Orthorhombic Eu2Pd5Sn4 from first principles

The starting structure is that of Ba2Pd5Ge4 (Cmce), with Ba replaced by Eu, and Ge replaced by Sn.

Method
VASP relaxed the atoms and the lattice in PBE+U, with PBE PAW potentials (Pd, Sn_d, Eu), a 520 eV cutoff, Gaussian smearing of 0.1 eV, U = 6 eV on Eu f and 3×3×4 k-points along the computed cell's own vectors. The spins are collinear and spin–orbit coupling is left out, so no moment has an orbital part. An atom's moment is the part within a sphere round it, so the atoms' moments needn't add up to the cell's. In a test, a search of spin orders like the one below ended with antiparallel spins for three in four known antiferromagnets, and with parallel ones for seven in eight ferromagnets.

Computing times, on virtual CPUs of a shared Intel Xeon server
Method | k-points | Work | Runs | Total CPU time
PBE+U (VASP) | 3×3×4 | 1 cell of 22 atoms, relaxed | 4 | 34 h
A total includes any relaxation, mostly from another method's geometry, and further runs for band edges, spin states, other properties or references, whose cells and meshes can differ.

The PBE+U formation energy is against the pure elements, each relaxed by the same method, and has no fitted corrections. In a test on known compounds, such values lay typically 0.05 eV per atom from measured enthalpies, and over 0.18 in one case of ten. It doesn't show whether the crystal is stable against other compounds.

Results
Property | Method and value
Net spin moment of the 22-atom cell | PBE+U gives 28.60 μB
Formation energy | PBE+U gives −0.647 eV/atom
Volume | PBE+U gives 23.49 Å³ per atom

In PBE+U the state given has parallel spins, and no gap or one of under 0.1 eV. Its spins started with sizes of 7 μB on Eu. The crystal was first relaxed from a start with parallel spins, and two other patterns of signs were then tried at that geometry. The first state is the one given. The nearest other had antiparallel spins that cancel, and lay 1 meV per atom of Eu above it. So small a difference leaves the true order open. The relaxation kept the symmetry of the atoms and their starting spins. Any distortions of under 0.02 Å were then averaged out.

Structure
The crystal is orthorhombic (Cmce). Its 22-atom cell in POSCAR format:
Eu2Pd5Sn4
1.0
5.3443 -7.6936 0
5.3443 7.6936 0
0 0 6.2842
Pd Sn Eu
10 8 4
Direct
0.0241 0.4759 0.25
0.4759 0.0241 0.75
0.9759 0.5241 0.75
0.5241 0.9759 0.25
0.2268 0.2732 0.25
0.2732 0.2268 0.75
0.7732 0.7268 0.75
0.7268 0.7732 0.25
0 0 0
0.5 0.5 0.5
0.9714 0.7121 0.0609
0.7121 0.9714 0.9391
0.2121 0.4714 0.5609
0.4714 0.2121 0.4391
0.0286 0.2879 0.9391
0.2879 0.0286 0.0609
0.7879 0.5286 0.4391
0.5286 0.7879 0.5609
0.3655 0.6345 0.0516
0.6345 0.3655 0.9484
0.1345 0.8655 0.5516
0.8655 0.1345 0.4484

Spin moments in μB, in the same order of atoms:
PBE+U: 0.00 0.00 0.00 0.00 −0.01 −0.01 −0.01 −0.01 0.00 0.00 0.00 0.00 0.00 0.00 0.00 0.00 0.00 0.00 6.75 6.75 6.75 6.75